Relaxed structures: TaCo3

In TaCo3, every Co atom was replaced by Ni, Cu or Rh. Each began in the structure of TaCo3, and the atoms and the lattice relaxed within its symmetry.

TaCo3 (P63/mmc), relaxed in r2SCAN (our DFT code):
{"group": "P6_3/mmc", "cell": {"a": 5.114, "c": 4.115}, "sites": [["Co", "6h", 0.1579, 0.3157, 0.75], ["Ta", "2c", "1/3", "2/3", 0.25]]}

TaCo3 (P63/mmc), relaxed in SG4 (VASP):
{"group": "P6_3/mmc", "cell": {"a": 5.104, "c": 4.103}, "sites": [["Co", "6h", 0.1579, 0.3158, 0.75], ["Ta", "2c", "1/3", "2/3", 0.25]]}

TaCo3 (P63/mmc), relaxed in HSE06 (our DFT code):
{"group": "P6_3/mmc", "cell": {"a": 5.089, "c": 4.1}, "sites": [["Co", "6h", 0.158, 0.3159, 0.75], ["Ta", "2c", "1/3", "2/3", 0.25]]}

TaCo3 (P63/mmc), relaxed in vdW-DF-cx (SIESTA):
{"group": "P6_3/mmc", "cell": {"a": 5.117, "c": 4.116}, "sites": [["Co", "6h", 0.1582, 0.3165, 0.75], ["Ta", "2c", "1/3", "2/3", 0.25]]}

TaNi3 (P63/mmc), relaxed in r2SCAN (our DFT code):
{"group": "P6_3/mmc", "cell": {"a": 5.087, "c": 4.277}, "sites": [["Ni", "6h", 0.1629, 0.3257, 0.75], ["Ta", "2c", "1/3", "2/3", 0.25]]}

TaNi3 (P63/mmc), relaxed in PBEsol (our DFT code):
{"group": "P6_3/mmc", "cell": {"a": 5.073, "c": 4.264}, "sites": [["Ni", "6h", 0.163, 0.3261, 0.75], ["Ta", "2c", "1/3", "2/3", 0.25]]}

TaNi3 (P63/mmc), relaxed in SG4 (VASP):
{"group": "P6_3/mmc", "cell": {"a": 5.081, "c": 4.267}, "sites": [["Ni", "6h", 0.163, 0.3259, 0.75], ["Ta", "2c", "1/3", "2/3", 0.25]]}

TaNi3 (P63/mmc), relaxed in HSE06 (our DFT code):
{"group": "P6_3/mmc", "cell": {"a": 5.063, "c": 4.301}, "sites": [["Ni", "6h", 0.1637, 0.3274, 0.75], ["Ta", "2c", "1/3", "2/3", 0.25]]}

TaCu3 (P63/mmc), unstable to distortion according to a learned potential, relaxed in PBEsol (our DFT code):
{"group": "P6_3/mmc", "cell": {"a": 5.385, "c": 4.143}, "sites": [["Cu", "6h", 0.1599, 0.3198, 0.75], ["Ta", "2c", "1/3", "2/3", 0.25]]}

TaCu3 (P63/mmc), unstable to distortion according to a learned potential, relaxed in SG4 (VASP):
{"group": "P6_3/mmc", "cell": {"a": 5.393, "c": 4.153}, "sites": [["Cu", "6h", 0.1599, 0.3198, 0.75], ["Ta", "2c", "1/3", "2/3", 0.25]]}

TaCu3 (P63/mmc), unstable to distortion according to a learned potential, relaxed in HSE06 (our DFT code):
{"group": "P6_3/mmc", "cell": {"a": 5.451, "c": 4.183}, "sites": [["Cu", "6h", 0.161, 0.3221, 0.75], ["Ta", "2c", "1/3", "2/3", 0.25]]}

TaCu3 (P63/mmc), unstable to distortion according to a learned potential, relaxed in vdW-DF-cx (SIESTA):
{"group": "P6_3/mmc", "cell": {"a": 5.391, "c": 4.161}, "sites": [["Cu", "6h", 0.1606, 0.3212, 0.75], ["Ta", "2c", "1/3", "2/3", 0.25]]}

TaRh3 (P63/mmc), relaxed in r2SCAN (our DFT code):
{"group": "P6_3/mmc", "cell": {"a": 5.497, "c": 4.41}, "sites": [["Rh", "6h", 0.1644, 0.3287, 0.75], ["Ta", "2c", "1/3", "2/3", 0.25]]}

TaRh3 (P63/mmc), relaxed in PBEsol (our DFT code):
{"group": "P6_3/mmc", "cell": {"a": 5.47, "c": 4.392}, "sites": [["Rh", "6h", 0.1642, 0.3284, 0.75], ["Ta", "2c", "1/3", "2/3", 0.25]]}

TaRh3 (P63/mmc), relaxed in SG4 (VASP):
{"group": "P6_3/mmc", "cell": {"a": 5.471, "c": 4.395}, "sites": [["Rh", "6h", 0.1641, 0.3282, 0.75], ["Ta", "2c", "1/3", "2/3", 0.25]]}

TaRh3 (P63/mmc), relaxed in HSE06 (our DFT code):
{"group": "P6_3/mmc", "cell": {"a": 5.477, "c": 4.386}, "sites": [["Rh", "6h", 0.1639, 0.3277, 0.75], ["Ta", "2c", "1/3", "2/3", 0.25]]}

TaRh3 (P63/mmc), held on the lattice of TaCo3, relaxed in r2SCAN (our DFT code):
{"group": "P6_3/mmc", "cell": {"a": 5.114, "c": 4.116}, "sites": [["Rh", "6h", 0.1647, 0.3295, 0.75], ["Ta", "2c", "1/3", "2/3", 0.25]]}

TaRh3 (P63/mmc), held on the lattice of TaCo3, relaxed in PBEsol (our DFT code):
{"group": "P6_3/mmc", "cell": {"a": 5.1, "c": 4.101}, "sites": [["Rh", "6h", 0.1647, 0.3294, 0.75], ["Ta", "2c", "1/3", "2/3", 0.25]]}

TaRh3 (P63/mmc), held on the lattice of TaCo3, relaxed in SG4 (VASP):
{"group": "P6_3/mmc", "cell": {"a": 5.104, "c": 4.102}, "sites": [["Rh", "6h", 0.1646, 0.3291, 0.75], ["Ta", "2c", "1/3", "2/3", 0.25]]}

TaRh3 (P63/mmc), held on the lattice of TaCo3, relaxed in HSE06 (our DFT code):
{"group": "P6_3/mmc", "cell": {"a": 5.09, "c": 4.099}, "sites": [["Rh", "6h", 0.1646, 0.3291, 0.75], ["Ta", "2c", "1/3", "2/3", 0.25]]}
